Hexagonal Ho2Gd3Ga3 from first principles

The starting structure is that of Ho5Ge3 (P63/mcm), with the Ho on one of its sites replaced by Gd, and Ge replaced by Ga.

Method
VASP relaxed the atoms and the lattice in PBE+U, with PBE PAW potentials (Ga_d, Gd, Ho_3), a 520 eV cutoff, Gaussian smearing of 0.1 eV, U = 6 eV on Gd f and 4×4×4 k-points along the computed cell's own vectors. The spins are collinear and spin–orbit coupling is left out, so no moment has an orbital part. An atom's moment is the part within a sphere round it, so the atoms' moments needn't add up to the cell's. In a test, a search of spin orders like the one below ended with antiparallel spins for three in four known antiferromagnets, and with parallel ones for seven in eight ferromagnets.

Computing times, on virtual CPUs of a shared server
Method | k-points | Work | Runs | Total CPU time
PBE+U (VASP) | 4×4×4 | 1 cell of 16 atoms, relaxed | 5 | 32 h
A total includes any relaxation, mostly from another method's geometry, and further runs for band edges, spin states, other properties or references, whose cells and meshes can differ.

A machine-learned potential finds that the relaxed structure, once disturbed, distorts and gains about 12 meV per atom or more. The 4f electrons of Ho are frozen in the core, as in Ho³⁺, so no computed moment includes theirs. By Hund's rules the free ion has 10 μB, from spin and orbit together, and a crystal's field can lower that. The PBE+U formation energy is against the pure elements, each relaxed by the same method, and has no fitted corrections. In a test on known compounds, such values lay typically 0.05 eV per atom from measured enthalpies, and over 0.18 in one case of ten. It doesn't show whether the crystal is stable against other compounds.

Structure
The crystal is hexagonal (P63/mcm). Its 16-atom cell in fractional coordinates:
a, b, c = 8.748, 8.748, 6.425 Å; α, β, γ = 90°, 90°, 120°
Ga 0.3986 0.3986 0.25
Ga 0.6014 0 0.25
Ga 0 0.6014 0.25
Ga 0.6014 0.6014 0.75
Ga 0.3986 0 0.75
Ga 0 0.3986 0.75
Gd 0.7501 0.7501 0.25
Gd 0.2499 0 0.25
Gd 0 0.2499 0.25
Gd 0.2499 0.2499 0.75
Gd 0.7501 0 0.75
Gd 0 0.7501 0.75
Ho 0.6667 0.3333 0.5
Ho 0.3333 0.6667 0.5
Ho 0.3333 0.6667 0
Ho 0.6667 0.3333 0

Spin moments in μB, without the 4f electrons of Ho, in the same order of atoms:
PBE+U: 0.04 0.04 0.04 0.04 0.04 0.04 7.09 7.09 7.09 7.09 7.09 7.09 0.12 0.12 0.12 0.12

Results
Net spin moment of the 16-atom cell, without the 4f electrons of Ho: PBE+U gives 48.18 μB
Formation energy: PBE+U gives −0.463 eV/atom
Volume: PBE+U gives 26.61 Å³ per atom

In PBE+U the state given has parallel spins, and no gap or one of under 0.1 eV. Its spins started with sizes of 7 μB on Gd. The crystal was first relaxed from a start with parallel spins, and two other patterns of signs were then tried at that geometry. The first state is the one given. The nearest other had antiparallel spins that don't cancel, with a net moment of 32.46 μB for this cell, and lay 19 meV per atom of Gd above it. An order that wasn't tried may lie lower. The relaxation kept the symmetry of the atoms and their starting spins. Any distortions of under 0.02 Å were then averaged out.